Computed properties of Rb2WHgF6 (Fm-3m)

This crystal was derived from Rb2MoHgF6 (Fm-3m) by replacing Mo by W.

How was it computed?
The geometry is from PBEsol (VASP, 520 eV cutoff) under symmetry constraints. Values from the machine-learned potential SevenNet-l3i5 follow a separate relaxation.

Computing times, on virtual CPUs of a shared server
Method | k-points | One run
PBEsol (VASP) | 6×6×6 | 2.7 min on 6 CPUs
SevenNet-l3i5 | n/a | under 1 s on 1 CPU
One run is the wall time to compute the 10-atom cell from scratch, at fixed geometry with those k-points, plus any analysis of its bands, orbitals and charges, which differs between methods.

A machine-learned potential finds that this structure, once disturbed, distorts and gains at least 86 meV per atom.

Where are the atoms?
Cubic, Fm-3m (No. 225), with a = 9.636 Å
F 24e (0, 0, 0.204)
Rb 8c (1/4, 1/4, 1/4)
W 4a (0, 0, 0)
Hg 4b (0, 0, 1/2)

Hg has 6 F at 2.85 Å; W has 6 F at 1.97 Å.

What does the calculation predict?
Formation energy (eV/atom): PBEsol gives −2.154
Volume per atom (Å³): PBEsol gives 22.37, SevenNet-l3i5 gives 23.83

It has no band gap in PBEsol.

What is known of its stability?
At 0 K, SevenNet-l3i5 finds it unstable against strain.